Relaxed structures: TeO2

Films of TeO2 with (100) faces were cut to different thicknesses. Each has the bulk's composition, and bare surfaces. The in-plane lattice was held at the bulk's, and all atoms relaxed.

TeO2 (P41212), relaxed in HSE06:
{"group": "P4_12_12", "cell": {"a": 4.885, "c": 7.726}, "sites": [["O", "8b", 0.1434, 0.2639, 0.1823], ["Te", "4a", 0.0361, 0.0361, 0]]}

The (100) surface of TeO2 (P41212), 7.3 Å film, relaxed in HSE06:
18
Lattice="4.8848 0 0 0 7.7228 0 0 0 20.0567" pbc="T T F"
Te 2.586 2.099 6.725
O 4.195 2.972 6.929
O 2.962 0.43 7.403
O 0.489 5.499 7.79
O 1.697 2.824 8.255
Te 0.196 3.987 8.743
Te 4.56 7.523 8.868
O 3.387 6.253 9.582
O 3.924 1.308 9.844
O 1.482 4.484 10.213
O 0.945 7.261 10.475
Te 2.117 5.992 11.189
Te 2.638 1.805 11.314
O 4.14 2.968 11.802
O 2.931 0.294 12.267
O 0.52 5.362 12.653
O 1.753 2.821 13.128
Te 0.143 3.693 13.332

The (100) surface of TeO2 (P41212), 7.3 Å film, relaxed in PBEsol:
18
Lattice="4.8367 0 0 0 7.4681 0 0 0 20.0567" pbc="T T F"
Te 2.479 1.965 6.777
O 4.062 2.922 6.95
O 2.959 0.255 7.377
O 0.531 5.355 7.807
O 1.57 2.58 8.369
Te 4.633 7.254 8.78
Te 0.101 3.873 8.851
O 3.543 5.928 9.626
O 3.882 1.294 9.795
O 1.464 4.307 10.261
O 1.125 7.141 10.431
Te 2.519 1.728 11.206
Te 2.214 5.815 11.277
O 3.989 3.022 11.688
O 2.949 0.246 12.249
O 0.541 5.346 12.68
O 1.644 2.679 13.107
Te 0.06 3.636 13.28

The (100) surface of TeO2 (P41212), 7.3 Å film, relaxed in r2SCAN:
18
Lattice="4.8455 0 0 0 7.7034 0 0 0 20.0567" pbc="T T F"
Te 2.54 2.061 6.744
O 4.188 2.888 6.943
O 2.88 0.366 7.413
O 0.486 5.477 7.795
O 1.709 2.816 8.308
Te 0.177 3.97 8.781
Te 4.549 7.487 8.837
O 3.385 6.207 9.586
O 3.889 1.305 9.812
O 1.466 4.472 10.244
O 0.962 7.274 10.47
Te 2.126 5.994 11.219
Te 2.6 1.808 11.276
O 4.131 2.962 11.749
O 2.909 0.3 12.262
O 0.457 5.411 12.644
O 1.765 2.889 13.113
Te 0.117 3.717 13.313

The (100) surface of TeO2 (P41212), 9.7 Å film, relaxed in HSE06:
24
Lattice="4.8848 0 0 0 7.7228 0 0 0 22.4751" pbc="T T F"
Te 2.623 2.072 6.674
O 4.075 3.196 6.875
O 3.224 0.507 7.411
O 0.709 5.436 7.686
O 1.552 2.613 8.153
Te 0.208 3.988 8.618
Te 4.719 7.561 8.955
O 3.52 6.267 9.516
O 4.148 1.345 9.964
O 1.674 4.324 10.087
O 1.07 7.135 10.57
Te 2.202 5.755 11.161
Te 2.683 1.894 11.314
O 3.815 3.274 11.905
O 3.211 0.462 12.388
O 0.737 5.207 12.511
O 1.364 2.405 12.959
Te 0.166 3.7 13.52
Te 4.677 0.127 13.857
O 3.333 6.474 14.323
O 4.176 1.574 14.789
O 1.66 4.368 15.064
O 0.809 7.057 15.6
Te 2.262 5.933 15.801

The (100) surface of TeO2 (P41212), 9.7 Å film, relaxed in PBEsol:
24
Lattice="4.8367 0 0 0 7.4681 0 0 0 22.4751" pbc="T T F"
Te 2.56 2.009 6.694
O 3.989 3.2 6.906
O 3.224 0.402 7.341
O 0.74 5.34 7.776
O 1.482 2.453 8.226
Te 0.128 3.886 8.723
Te 4.78 7.281 8.894
O 3.601 5.95 9.529
O 4.096 1.362 9.903
O 1.66 4.121 10.155
O 1.168 6.986 10.576
Te 2.585 1.817 11.205
Te 2.252 5.551 11.27
O 3.668 3.252 11.899
O 3.177 0.387 12.32
O 0.741 5.096 12.572
O 1.236 2.216 12.946
Te 0.057 3.547 13.581
Te 4.709 0.152 13.752
O 3.355 6.187 14.25
O 4.097 1.606 14.699
O 1.613 4.136 15.134
O 0.848 6.934 15.569
Te 2.277 5.743 15.781

The (100) surface of TeO2 (P41212), 9.7 Å film, relaxed in r2SCAN:
24
Lattice="4.8455 0 0 0 7.7034 0 0 0 22.4751" pbc="T T F"
Te 2.583 2.053 6.698
O 4.079 3.14 6.883
O 3.165 0.456 7.413
O 0.721 5.415 7.696
O 1.571 2.599 8.229
Te 0.193 3.982 8.657
Te 4.702 7.554 8.94
O 3.491 6.254 9.51
O 4.127 1.381 9.931
O 1.663 4.321 10.128
O 1.06 7.149 10.603
Te 2.212 5.768 11.195
Te 2.633 1.916 11.28
O 3.785 3.297 11.873
O 3.182 0.469 12.348
O 0.718 5.233 12.544
O 1.355 2.403 12.965
Te 0.143 3.702 13.535
Te 4.653 0.13 13.818
O 3.275 6.451 14.247
O 4.125 1.563 14.779
O 1.68 4.307 15.062
O 0.767 6.992 15.592
Te 2.263 5.905 15.777

The (100) surface of TeO2 (P41212), 12.1 Å film, relaxed in HSE06:
30
Lattice="4.8848 0 0 0 7.7228 0 0 0 24.8934" pbc="T T F"
Te 2.547 2.068 6.676
O 4 3.188 6.879
O 3.151 0.497 7.406
O 0.672 5.413 7.652
O 1.477 2.591 8.161
Te 0.152 3.994 8.613
Te 4.664 7.588 8.924
O 3.505 6.242 9.487
O 4.065 1.313 9.973
O 1.63 4.341 10.07
O 1.065 7.167 10.497
Te 2.195 5.792 11.095
Te 2.625 1.931 11.36
O 3.81 3.274 11.871
O 3.093 0.466 12.445
O 0.651 5.326 12.449
O 1.367 2.518 13.022
Te 0.183 3.861 13.533
Te 4.637 0 13.798
O 3.507 6.348 14.396
O 4.073 1.451 14.823
O 1.622 4.479 14.921
O 1.063 7.273 15.406
Te 2.222 5.927 15.969
Te 2.594 1.798 16.28
O 3.919 3.201 16.733
O 3.115 0.379 17.242
O 0.708 5.295 17.488
O 1.558 2.604 18.015
Te 0.105 3.725 18.218

The (100) surface of TeO2 (P41212), 12.1 Å film, relaxed in PBEsol:
30
Lattice="4.8367 0 0 0 7.4681 0 0 0 24.8934" pbc="T T F"
Te 2.488 1.998 6.7
O 3.932 3.168 6.913
O 3.137 0.383 7.343
O 0.674 5.321 7.776
O 1.424 2.438 8.243
Te 0.074 3.871 8.732
Te 4.715 7.301 8.884
O 3.55 5.935 9.523
O 4.02 1.321 9.927
O 1.598 4.132 10.162
O 1.138 7 10.519
Te 2.252 5.591 11.199
Te 2.533 1.864 11.281
O 3.685 3.256 11.857
O 3.051 0.363 12.381
O 0.633 5.238 12.512
O 1.266 2.345 13.037
Te 0.115 3.737 13.613
Te 4.67 0.01 13.694
O 3.556 6.07 14.374
O 4.016 1.469 14.731
O 1.601 4.28 14.966
O 1.131 7.134 15.371
Te 2.297 5.768 16.01
Te 2.492 1.73 16.161
O 3.842 3.163 16.651
O 3.092 0.28 17.117
O 0.719 5.218 17.55
O 1.514 2.433 17.981
Te 0.07 3.603 18.193

The (100) surface of TeO2 (P41212), 12.1 Å film, relaxed in r2SCAN:
30
Lattice="4.8455 0 0 0 7.7034 0 0 0 24.8934" pbc="T T F"
Te 2.504 2.015 6.711
O 4.014 3.079 6.899
O 3.069 0.406 7.42
O 0.674 5.361 7.673
O 1.505 2.555 8.251
Te 0.138 3.954 8.664
Te 4.639 7.546 8.911
O 3.481 6.189 9.494
O 4.031 1.309 9.95
O 1.613 4.313 10.123
O 1.061 7.161 10.523
Te 2.198 5.782 11.136
Te 2.574 1.926 11.341
O 3.8 3.254 11.842
O 3.039 0.437 12.42
O 0.616 5.341 12.473
O 1.378 2.524 13.051
Te 0.151 3.851 13.553
Te 4.621 7.699 13.758
O 3.483 6.32 14.371
O 4.036 1.465 14.771
O 1.608 4.469 14.944
O 1.058 7.292 15.399
Te 2.216 5.935 15.983
Te 2.561 1.823 16.229
O 3.927 3.223 16.643
O 3.097 0.416 17.221
O 0.646 5.372 17.474
O 1.592 2.699 17.995
Te 0.082 3.762 18.183
